Relaxed structures: Pb6SeTe5

Biaxial strain was applied to Pb6SeTe5 in the (100) plane. Positive strain is tensile. Indices refer to the conventional cell of the ordered crystal (C2/m). On the cubic axes of the simpler crystal in which Se and Te aren't told apart, (100) is of the type {111}. The atoms and the rest of the lattice relaxed, so that the only stress is the imposed one.

Pb6SeTe5 (C2/m), -1.2% biaxial strain in the (100) plane, relaxed in PBE (Quantum ESPRESSO):
{"group": "P-1", "cell": {"a": 4.537, "b": 7.874, "c": 12.264, "alpha": 108.52, "beta": 100.53, "gamma": 90.19}, "sites": [["Pb", "2i", 0.0816, 0.7584, 0.1631], ["Pb", "2i", 0.2518, 0.2576, 0.5032], ["Pb", "2i", 0.422, 0.7652, 0.8435], ["Se", "1a", 0, 0, 0], ["Te", "1e", 0.5, 0.5, 0], ["Te", "2i", 0.1621, 0.4945, 0.3245], ["Te", "2i", 0.332, 0.9979, 0.6642]]}

Pb6SeTe5 (C2/m), +1.2% biaxial strain in the (100) plane, relaxed in PBE (Quantum ESPRESSO):
{"group": "P-1", "cell": {"a": 4.647, "b": 8.065, "c": 12.053, "alpha": 109.34, "beta": 101.0, "gamma": 90.19}, "sites": [["Pb", "2i", 0.081, 0.7587, 0.1621], ["Pb", "2i", 0.2512, 0.258, 0.5023], ["Pb", "2i", 0.4217, 0.765, 0.843], ["Se", "1a", 0, 0, 0], ["Te", "1e", 0.5, 0.5, 0], ["Te", "2i", 0.1624, 0.4947, 0.325], ["Te", "2i", 0.3324, 0.9981, 0.6648]]}

Pb6SeTe5 (C2/m), +2.4% biaxial strain in the (100) plane, relaxed in PBE (Quantum ESPRESSO):
{"group": "P-1", "cell": {"a": 4.702, "b": 8.161, "c": 11.948, "alpha": 109.76, "beta": 101.23, "gamma": 90.19}, "sites": [["Pb", "2i", 0.0807, 0.7591, 0.1616], ["Pb", "2i", 0.2509, 0.2585, 0.502], ["Pb", "2i", 0.4215, 0.765, 0.8428], ["Se", "1a", 0, 0, 0], ["Te", "1e", 0.5, 0.5, 0], ["Te", "2i", 0.1625, 0.4945, 0.3251], ["Te", "2i", 0.3325, 0.998, 0.665]]}

Pb6SeTe5 (C2/m), +2.4% biaxial strain in the (100) plane, other dimensions held, relaxed in PBE (Quantum ESPRESSO) (doubtful):
{"group": "P-1", "cell": {"a": 4.702, "b": 8.161, "c": 12.204, "alpha": 109.38, "beta": 100.93, "gamma": 90.19}, "sites": [["Pb", "2i", 0.0808, 0.7586, 0.1619], ["Pb", "2i", 0.2508, 0.2576, 0.5021], ["Pb", "2i", 0.4212, 0.7645, 0.8427], ["Se", "1a", 0, 0, 0], ["Te", "1e", 0.5, 0.5, 0], ["Te", "2i", 0.1629, 0.4949, 0.3259], ["Te", "2i", 0.3328, 0.9983, 0.6656]]}
